Au2In3Sn2 (I4mm)

This crystal was built from Au2In3Bi2 (Fmm2; itself made from In by substitution) by replacing Bi by Sn.

How was it computed?
The geometry is from PBEsol (VASP, 450 eV cutoff) under symmetry constraints. Values from the machine-learned potential SevenNet-0 follow a separate relaxation.

Computing times, on virtual CPUs of a shared Intel Xeon server
Method | k-points | One run
PBEsol (VASP) | 11×11×11 | 1.7 min on 8 CPUs
r2SCAN (VASP) | 11×11×11 | 6.1 min on 8 CPUs
SevenNet-0 | n/a | under 1 s on 1 CPU
One run is the wall time to compute the 7-atom cell from scratch, at fixed geometry with those k-points, plus any analysis of its bands, orbitals and charges, which differs between methods.

A machine-learned potential finds that this structure, once disturbed, distorts and gains at least 38 meV per atom. The density of states is a broadened average over interpolated bands, and can be 20% or more from the value at the Fermi level itself. The k-mesh alone can make changes of about 3% in the density of states, so its trend here is hardly resolved.

Where are the atoms?
The crystal is tetragonal (I4mm). Its primitive cell in POSCAR format:
Au2In3Sn2
1.0
2.3252 2.3252 0
-2.3252 2.3252 0
2.3252 0 14.6734
In Au Sn
3 2 2
Direct
0.5612 0.4388 0.8776
0.7252 0.2748 0.5495
0.8488 0.1512 0.3024
0.9993 0.0007 0.0013
0.2867 0.7133 0.4265
0.1429 0.8571 0.7142
0.4358 0.5642 0.1284

What does the calculation predict?
Method | Formation energy (eV/atom) | Volume per atom (Å³) | Density of states at E_F (states/eV per atom)
PBEsol | −0.078 | 22.67 | 0.44
SevenNet-0 | −0.079 | 24.54 | n/a

It has no band gap in PBEsol.

What is known of its stability?
At 0 K, SevenNet-0 finds a vibration that is very soft or unstable.